Crystal record: NaH2Sb3O9 (P-1)

This crystal was modelled from NaH2As3O9 (P-1) by replacing As by Sb.

VASP relaxed the cell in r2SCAN, with PBE PAW potentials (H, O, Na_pv, Sb), a 520 eV cutoff, Gaussian smearing of 0.02 eV. That geometry also served for the hybrid HSE06@PBE (GPAW). A copy was also relaxed with PBEsol (VASP).

Computing times, on virtual CPUs of a shared server
Method | k-points | One run
r2SCAN (VASP) | 3×3×3 | not given
r2SCAN (GPAW) | 3×3×3 | 36 min on 16 CPUs
PBEsol (VASP) | 3×3×3 | not given
LAK (VASP) | 3×3×3 | not given
HSE06@PBE (GPAW) | 2×2×2 | 4.5 min on 16 CPUs
One run is the wall time to compute the 30-atom cell from scratch, at fixed geometry with those k-points, plus any analysis of its bands, orbitals and charges, which differs between methods.

Property | r2SCAN | HSE06@PBE | PBEsol
Band gap (eV) | 2.41 | 3.63 | 1.67
Formation energy (eV/atom) | −1.386 | n/a | −1.323
Volume per atom (Å³) | 13.02 | n/a | 13.10
Harmonic-mean electron mass (m_e) | 0.426 | n/a | 0.400

In r2SCAN the gap is nearly direct; the valence edge is mainly O p; the conduction edge is mainly O p, Sb s and O s. In GPAW, r2SCAN gives a band gap of 2.69 eV. Local-orbital PBE+D3(BJ) in the program CP2K has no result, as its relaxation didn't settle in 14 steps.

At 0 K, the machine-learned potential SevenNet-l3i5 finds no imaginary vibration at the zone centre.

Triclinic, P-1 (No. 2), with a = 7.611 Å, b = 7.893 Å, c = 8.239 Å, α = 107.3°, β = 106.5°, γ = 112.3°
H 2i (0.186, 0.439, 0.078), 2i (0.219, 0.431, 0.638)
O 2i (0.375, 0.101, 0.978), 2i (0.754, 0.555, 0.021), 2i (0.081, 0.402, 0.196), 2i (0.083, 0.001, 0.256), 2i (0.627, 0.152, 0.673), 2i (0.291, 0.258, 0.663), 2i (0.152, 0.515, 0.622), 2i (0.510, 0.290, 0.428), 2i (0.822, 0.136, 0.458)
Na 2i (0.716, 0.216, 0.019)
Sb 2i (0.215, 0.184, 0.848), 2i (0.335, 0.076, 0.475), 2i (0.189, 0.617, 0.432)